Relaxed structures: GaAl4NAs4

The amount of Be in GaAl4NAs4 was varied, by putting it in place of one Al atom (site 1 of 4) in cells of 70, 30 and 20 atoms. In each cell the atoms and the lattice relaxed.

GaAl4NAs4 (Cm), relaxed in r2SCAN+D3(BJ)-ATM:
{"group": "Cm", "cell": {"a": 12.666, "b": 3.814, "c": 9.367, "beta": 120.29}, "sites": [["Al", "2a", 0.1093, 0.5, 0.451], ["Al", "2a", 0.1704, 0, 0.7505], ["Al", "2a", 0.295, 0.5, 0.1912], ["Al", "2a", 0.493, 0.5, 0.0054], ["As", "2a", 0.0096, 0, 0.2759], ["As", "2a", 0.1892, 0, 0.0225], ["As", "2a", 0.3085, 0.5, 0.4585], ["As", "2a", 0.3883, 0, 0.8363], ["Ga", "2a", 0.4323, 0, 0.6079], ["N", "2a", 0.1044, 0.5, 0.6507]]}

GaAl4NAs4 (Cm), relaxed in HSE06:
{"group": "Cm", "cell": {"a": 12.715, "b": 3.832, "c": 9.399, "beta": 120.34}, "sites": [["Al", "2a", 0.1094, 0.5, 0.4516], ["Al", "2a", 0.1705, 0, 0.7502], ["Al", "2a", 0.2947, 0.5, 0.191], ["Al", "2a", 0.4927, 0.5, 0.0054], ["As", "2a", 0.0095, 0, 0.2765], ["As", "2a", 0.1889, 0, 0.0223], ["As", "2a", 0.3086, 0.5, 0.4587], ["As", "2a", 0.3885, 0, 0.8361], ["Ga", "2a", 0.433, 0, 0.6076], ["N", "2a", 0.1043, 0.5, 0.6505]]}

Be substituting for Al (site 1 of 4) in GaAl4NAs4 (Cm), 3.57% Be, relaxed in r2SCAN:
70
Lattice="-8.044 0.002 -8.1048 6.3453 9.4687 -0.0274 4.6553 -7.5787 -8.1612" pbc="T T T"
Al -0.535 -1.891 -14.721
As 1.789 -1.9 -14.045
As 1.79 1.891 -14.046
Al 2.234 -3.795 -12.609
Al 2.239 -0.004 -12.61
As 4.74 0.003 -12.592
Al 2.238 3.795 -12.621
As -1.616 -5.66 -12.54
As -1.61 -1.89 -12.549
Ga 5.615 1.895 -11.359
Ga -0.747 -3.778 -11.268
Ga -0.745 -0.01 -11.267
Ga -0.722 3.791 -11.317
N 1.251 -3.802 -10.981
N -5.088 -1.893 -10.964
N 1.253 0.006 -10.982
N 7.601 1.877 -11.037
N 1.26 3.787 -10.988
Al 1.634 -5.693 -10.183
Al 1.632 1.892 -10.172
Al 1.672 5.693 -10.157
Al 1.608 -1.898 -10.129
Al -4.675 -0.011 -10.13
As 4.002 -5.692 -9.494
As 3.989 -1.881 -9.49
As 4.002 1.929 -9.495
As -2.348 3.759 -9.466
As -2.322 -3.65 -9.395
As -2.323 -0.131 -9.396
Al 4.546 -3.785 -8.112
Be -1.785 -1.893 -8.078
Al 4.545 0.021 -8.109
Al -1.806 1.833 -8.088
Al 10.9 1.878 -8.135
Al 4.545 3.852 -8.122
Al -1.797 5.663 -8.075
As 6.954 -3.786 -8.002
As 0.44 -1.898 -7.987
As 6.953 0.005 -7.995
As 0.601 1.884 -7.958
As 6.952 3.787 -7.989
As 0.605 5.682 -7.957
As -5.742 -0.003 -7.928
Al 1.139 -3.748 -6.611
Al 1.135 -0.05 -6.607
Al -5.188 1.901 -6.556
Al 7.506 1.893 -6.601
Al 1.16 3.782 -6.581
Al 1.226 7.575 -6.585
As -2.772 -1.894 -6.014
As 3.47 -3.781 -5.926
As 3.467 -0.003 -5.926
As -2.862 1.89 -5.888
As 3.488 3.792 -5.921
Al 3.945 -1.893 -4.488
Al -2.424 -0.043 -4.494
Al 3.935 1.891 -4.491
Al 3.922 5.723 -4.521
As 0.076 -0.008 -4.418
As 6.425 1.88 -4.427
As 0.077 3.782 -4.406
As 6.421 5.674 -4.449
Ga 0.977 -1.901 -3.192
Ga 0.974 1.881 -3.187
Ga 0.958 5.691 -3.194
N 2.958 1.897 -2.859
N 2.946 5.696 -2.875
Al 3.332 3.793 -2.059
Al 3.324 7.576 -2.054
As 5.693 7.557 -1.363

Be substituting for Al (site 1 of 4) in GaAl4NAs4 (Cm), 3.57% Be, relaxed in PBEsol:
70
Lattice="-8.0199 0.0029 -8.0782 6.335 9.455 -0.0369 4.6607 -7.5681 -8.1528" pbc="T T T"
Al -0.516 -1.889 -14.695
As 1.81 -1.897 -14.012
As 1.811 1.888 -14.012
Al 2.255 -3.789 -12.572
Al 2.259 -0.006 -12.573
As 4.753 0.002 -12.575
Al 2.258 3.792 -12.588
As -1.592 -5.646 -12.509
As -1.584 -1.887 -12.517
Ga 5.631 1.892 -11.345
Ga -0.695 3.79 -11.292
Ga -0.72 -3.772 -11.235
Ga -0.719 -0.009 -11.234
N 7.606 1.873 -11.019
N 1.275 3.785 -10.957
N 1.266 -3.796 -10.947
N -5.064 -1.89 -10.923
N 1.268 0.004 -10.948
Al 1.64 -5.689 -10.186
Al 1.636 1.891 -10.173
Al 1.679 5.683 -10.158
Al 1.61 -1.896 -10.127
Al -4.658 -0.01 -10.121
As 4.008 -5.685 -9.495
As 3.992 -1.877 -9.489
As 4.007 1.928 -9.497
As -2.334 3.753 -9.459
As -2.307 -3.629 -9.375
As -2.309 -0.145 -9.377
Al 4.546 -3.78 -8.102
Be -1.786 -1.888 -8.059
Al 4.545 0.024 -8.099
Al -1.8 1.828 -8.074
Al 10.888 1.872 -8.134
Al 4.544 3.851 -8.116
Al -1.79 5.654 -8.056
As 6.958 -3.781 -8.013
As 0.427 -1.896 -7.991
As 6.957 0.005 -8.003
As 0.612 1.881 -7.956
As 6.956 3.78 -7.997
As 0.616 5.676 -7.955
As -5.72 -0.003 -7.916
Al 1.143 -3.737 -6.608
Al 1.138 -0.055 -6.603
Al 7.502 1.89 -6.599
Al 1.167 3.778 -6.572
Al 1.236 7.564 -6.577
Al -5.172 1.901 -6.539
As -2.746 -1.891 -6.005
As 3.473 -3.774 -5.912
As 3.47 -0.005 -5.912
As -2.844 1.889 -5.865
As 3.497 3.786 -5.907
Al 3.954 -1.891 -4.469
Al -2.411 -0.045 -4.473
Al 3.941 1.886 -4.475
Al 3.925 5.719 -4.509
As 0.083 -0.007 -4.408
As 6.425 1.875 -4.419
As 0.086 3.775 -4.392
As 6.418 5.666 -4.45
Ga 0.99 -1.898 -3.187
Ga 0.989 1.876 -3.178
Ga 0.968 5.683 -3.185
N 2.945 5.691 -2.865
N 2.959 1.893 -2.845
Al 3.323 3.791 -2.083
Al 3.314 7.566 -2.073
As 5.684 7.545 -1.384

Be substituting for Al (site 1 of 4) in GaAl4NAs4 (Cm), 3.57% Be, relaxed in r2SCAN+D3(BJ)-ATM:
70
Lattice="-8.0145 0.0013 -8.0728 6.3247 9.4344 -0.0291 4.6413 -7.5504 -8.1328" pbc="T T T"
Al -0.529 -1.884 -14.669
As 1.789 -1.893 -13.993
As 1.789 1.885 -13.994
Al 2.233 -3.781 -12.562
Al 2.239 -0.004 -12.563
Al 2.237 3.782 -12.575
As -1.607 -5.637 -12.494
As -1.6 -1.883 -12.504
As 4.729 0.003 -12.549
Ga 5.6 1.889 -11.318
Ga -0.716 3.777 -11.273
Ga -0.741 -3.763 -11.224
Ga -0.738 -0.01 -11.223
N 7.58 1.871 -10.996
N 1.251 -3.786 -10.938
N -5.068 -1.887 -10.92
N 1.253 0.005 -10.939
N 1.26 3.775 -10.945
Al 1.63 -5.673 -10.149
Al 1.603 -1.891 -10.096
Al -4.659 -0.01 -10.094
Al 1.628 1.886 -10.138
Al 1.667 5.671 -10.124
As 3.988 -5.671 -9.461
As 3.975 -1.873 -9.457
As 3.989 1.924 -9.463
As -2.314 -3.634 -9.361
As -2.315 -0.134 -9.362
As -2.339 3.743 -9.432
Al 4.531 -3.77 -8.084
Al 4.531 0.023 -8.08
Al -1.798 1.824 -8.056
Al 10.864 1.871 -8.108
Al 4.531 3.84 -8.091
As 6.933 -3.771 -7.978
Be -1.778 -1.887 -8.043
As 0.438 -1.891 -7.962
As 6.932 0.007 -7.971
As 6.932 3.775 -7.965
Al -1.789 5.64 -8.044
As -5.72 -0.003 -7.9
As 0.602 1.876 -7.932
As 0.606 5.661 -7.931
Al 1.137 -3.733 -6.588
Al 1.134 -0.051 -6.585
Al 7.483 1.887 -6.58
Al 1.159 3.768 -6.558
Al 1.225 7.547 -6.564
Al -5.168 1.894 -6.532
As -2.759 -1.887 -5.992
As 3.46 -3.766 -5.905
As 3.458 -0.003 -5.904
As -2.85 1.883 -5.865
As 3.48 3.778 -5.898
Al 3.936 -1.886 -4.471
Al -2.411 -0.043 -4.476
Al 3.926 1.883 -4.474
Al 3.913 5.703 -4.505
As 0.078 -0.008 -4.403
As 6.405 1.873 -4.412
As 0.08 3.768 -4.39
As 6.401 5.653 -4.436
Ga 0.974 -1.895 -3.179
Ga 0.972 1.873 -3.174
Ga 0.956 5.67 -3.18
N 2.938 5.675 -2.863
N 2.95 1.888 -2.846
Al 3.32 3.78 -2.056
Al 3.313 7.549 -2.05
As 5.672 7.529 -1.361

Be substituting for Al (site 1 of 4) in GaAl4NAs4 (Cm), 3.57% Be, relaxed in HSE06:
70
Lattice="-8.0464 0.0017 -8.0998 6.3485 9.4683 -0.0283 4.6596 -7.5788 -8.1595" pbc="T T T"
Al -0.535 -1.892 -14.717
As 1.79 -1.9 -14.036
As 1.791 1.891 -14.036
Al 2.239 -3.795 -12.598
Al 2.243 -0.005 -12.599
As 4.744 0.002 -12.589
Al 2.243 3.795 -12.611
As -1.615 -5.658 -12.535
As -1.608 -1.89 -12.544
Ga 5.63 1.894 -11.355
Ga -0.735 -3.778 -11.26
Ga -0.733 -0.01 -11.258
Ga -0.71 3.791 -11.31
N 1.255 -3.802 -10.975
N -5.087 -1.894 -10.957
N 1.257 0.006 -10.976
N 7.608 1.876 -11.034
N 1.264 3.788 -10.982
Al 1.639 -5.695 -10.186
Al 1.637 1.892 -10.174
Al 1.678 5.692 -10.159
Al 1.612 -1.899 -10.13
Al -4.673 -0.011 -10.13
As 4.008 -5.693 -9.495
As 3.994 -1.881 -9.489
As 4.007 1.929 -9.496
As -2.346 3.757 -9.465
As -2.319 -3.644 -9.391
As -2.321 -0.138 -9.392
Al 4.547 -3.786 -8.108
Be -1.79 -1.893 -8.07
Al 4.546 0.022 -8.104
Al -1.809 1.83 -8.083
Al 10.903 1.876 -8.132
Al 4.546 3.853 -8.118
Al -1.8 5.66 -8.069
As 6.958 -3.786 -8.007
As 0.431 -1.898 -7.992
As 6.956 0.005 -7.999
As 0.601 1.883 -7.96
As 6.956 3.787 -7.993
As 0.605 5.682 -7.959
As -5.745 -0.003 -7.929
Al 1.137 -3.746 -6.612
Al 1.133 -0.052 -6.608
Al -5.192 1.902 -6.554
Al 7.508 1.893 -6.601
Al 1.159 3.782 -6.58
Al 1.226 7.574 -6.584
As -2.773 -1.894 -6.012
As 3.469 -3.78 -5.921
As 3.466 -0.004 -5.92
As -2.865 1.89 -5.881
As 3.488 3.792 -5.915
Al 3.95 -1.893 -4.48
Al -2.424 -0.044 -4.487
Al 3.938 1.891 -4.484
Al 3.924 5.724 -4.515
As 0.076 -0.008 -4.417
As 6.428 1.879 -4.425
As 0.077 3.781 -4.403
As 6.423 5.673 -4.45
Ga 0.988 -1.902 -3.191
Ga 0.986 1.879 -3.184
Ga 0.968 5.69 -3.191
N 2.961 1.896 -2.857
N 2.948 5.697 -2.874
Al 3.336 3.794 -2.066
Al 3.328 7.576 -2.06
As 5.697 7.556 -1.368

Be substituting for Al (site 1 of 4) in GaAl4NAs4 (Cm), 8.33% Be, relaxed in r2SCAN:
30
Lattice="-6.3394 -5.5989 0.0084 6.3394 -5.5989 -0.0084 -4.6209 0 8.1849" pbc="T T T"
Al 6.237 -5.556 0.04
Al -0.103 -3.775 0.048
Be -0.084 -7.465 0.055
As 2.134 -7.465 0.147
As -4.04 -5.598 0.174
As 2.299 -3.733 0.166
Al -3.411 -7.465 1.575
Al 2.83 -5.637 1.557
Al -3.509 -3.695 1.565
As -1.068 -7.465 2.115
As -7.52 -5.596 2.241
As -1.181 -3.735 2.233
Al -0.723 -9.291 3.673
As -4.538 -7.465 3.725
Al -0.723 -5.639 3.673
As 1.768 -5.585 3.745
Al -0.688 -1.866 3.69
As -4.572 -3.746 3.753
Ga -3.676 -9.324 5.042
Ga -3.676 -5.607 5.042
Ga -3.662 -1.866 4.995
N -1.678 -9.323 5.321
N -1.678 -5.607 5.321
N -1.678 -1.866 5.315
Al -1.261 -3.738 6.147
Al -1.321 -7.465 6.182
Al -7.601 -5.594 6.155
As -5.286 -1.866 6.85
As -5.253 -9.206 6.906
As -5.253 -5.725 6.906

Be substituting for Al (site 1 of 4) in GaAl4NAs4 (Cm), 8.33% Be, relaxed in PBEsol:
30
Lattice="-6.3312 -5.5817 0.0152 6.3312 -5.5817 -0.0152 -4.6239 0 8.1808" pbc="T T T"
Al 6.223 -5.537 0.032
Al -0.108 -3.766 0.047
Be -0.097 -7.442 0.056
As 2.109 -7.442 0.129
As -4.033 -5.581 0.166
As 2.298 -3.722 0.15
Al -3.404 -7.442 1.577
Al 2.821 -5.624 1.551
Al -3.51 -3.679 1.566
As -1.055 -7.442 2.105
As -1.18 -3.723 2.237
As -7.511 -5.58 2.252
Al -0.724 -9.259 3.68
As -4.53 -7.442 3.729
Al -0.724 -5.626 3.68
As 1.761 -5.564 3.743
Al -0.682 -1.861 3.702
As -4.57 -3.739 3.759
Ga -3.654 -1.861 4.994
Ga -3.668 -9.295 5.051
Ga -3.668 -5.589 5.051
N -1.68 -9.293 5.328
N -1.68 -5.591 5.328
N -1.682 -1.861 5.321
Al -7.6 -5.575 6.14
Al -1.269 -3.728 6.125
Al -1.332 -7.442 6.167
As -5.29 -1.861 6.835
As -5.257 -9.163 6.903
As -5.257 -5.722 6.903

Be substituting for Al (site 1 of 4) in GaAl4NAs4 (Cm), 8.33% Be, relaxed in r2SCAN+D3(BJ)-ATM:
30
Lattice="-6.3179 -5.5767 0.0096 6.3179 -5.5767 -0.0096 -4.6069 0 8.1573" pbc="T T T"
Al 6.215 -5.534 0.04
Al -0.103 -3.761 0.05
Be -0.085 -7.436 0.057
As 2.124 -7.436 0.143
As -4.026 -5.576 0.172
As 2.291 -3.718 0.162
Al 2.82 -5.615 1.55
Al -3.398 -7.436 1.568
Al -3.498 -3.679 1.56
As -1.062 -7.436 2.106
As -7.494 -5.574 2.236
As -1.176 -3.72 2.226
Al -0.72 -9.254 3.661
As -4.523 -7.436 3.711
Al -0.72 -5.617 3.661
As 1.761 -5.563 3.731
As -4.557 -3.732 3.741
Al -0.683 -1.859 3.678
Ga -3.664 -9.286 5.028
Ga -3.664 -5.585 5.028
Ga -3.651 -1.859 4.98
N -1.672 -9.286 5.305
N -1.672 -5.585 5.305
N -1.673 -1.859 5.299
Al -7.578 -5.572 6.133
Al -1.26 -3.723 6.123
Al -1.319 -7.436 6.159
As -5.272 -1.859 6.826
As -5.239 -9.167 6.883
As -5.239 -5.704 6.883

Be substituting for Al (site 1 of 4) in GaAl4NAs4 (Cm), 12.5% Be, relaxed in r2SCAN:
20
Lattice="-6.3317 -1.8421 -0.0084 0.0006 7.366 0.0001 -1.7379 -1.8417 -8.2086" pbc="T T T"
Al -1.839 1.839 -8.171
Be -1.813 -1.842 -8.137
As -5.773 -0.002 -8.051
As -5.939 3.687 -8.075
Al -5.168 -1.885 -6.652
Al -5.238 1.884 -6.632
As -2.824 5.517 -6.108
As -2.91 1.848 -5.983
As -6.282 -1.845 -4.495
Al -2.442 -0.042 -4.53
Al -2.439 3.725 -4.515
As -6.294 1.844 -4.442
Ga -5.393 -0.016 -3.159
Ga -5.395 3.699 -3.145
N -3.4 -0.009 -2.885
N -3.393 3.691 -2.871
Al -2.977 1.836 -2.052
Al -3.002 5.53 -1.999
As -0.634 1.723 -1.29
As -0.645 5.641 -1.276

Be substituting for Al (site 1 of 4) in GaAl4NAs4 (Cm), 12.5% Be, relaxed in PBEsol:
20
Lattice="-6.3237 -1.8358 -0.0028 0.0012 7.3387 0.0004 -1.7284 -1.8354 -8.1985" pbc="T T T"
Al -1.834 1.83 -8.166
Be -1.814 -1.836 -8.125
As -5.944 3.674 -8.078
As -5.754 -0.002 -8.049
Al -5.154 -1.885 -6.643
Al -5.227 1.883 -6.62
As -2.804 5.494 -6.108
As -2.896 1.842 -5.97
As -6.27 -1.839 -4.485
Al -2.433 -0.048 -4.515
Al -2.427 3.715 -4.498
As -6.28 1.837 -4.424
Ga -5.375 -0.019 -3.142
Ga -5.377 3.687 -3.126
N -3.393 -0.012 -2.871
N -3.384 3.679 -2.855
Al -2.973 1.83 -2.063
Al -2.998 5.509 -2.002
As -0.634 1.702 -1.29
As -0.644 5.634 -1.273

Be substituting for Al (site 1 of 4) in GaAl4NAs4 (Cm), 12.5% Be, relaxed in r2SCAN+D3(BJ)-ATM:
20
Lattice="-6.3102 -1.8348 -0.0075 0.0006 7.3367 0.0003 -1.7309 -1.8346 -8.1804" pbc="T T T"
Be -1.808 -1.835 -8.108
Al -1.832 1.831 -8.142
As -5.751 -0.001 -8.025
As -5.92 3.673 -8.05
Al -5.15 -1.878 -6.631
Al -5.218 1.878 -6.61
As -2.812 5.493 -6.088
As -2.897 1.84 -5.96
As -6.26 -1.837 -4.481
Al -2.431 -0.045 -4.514
Al -2.427 3.71 -4.498
As -6.27 1.836 -4.426
Ga -5.375 -0.017 -3.145
Ga -5.377 3.685 -3.131
N -3.388 -0.011 -2.873
N -3.38 3.677 -2.858
Al -2.968 1.83 -2.047
Al -2.993 5.508 -1.992
As -0.634 1.715 -1.285
As -0.645 5.619 -1.271
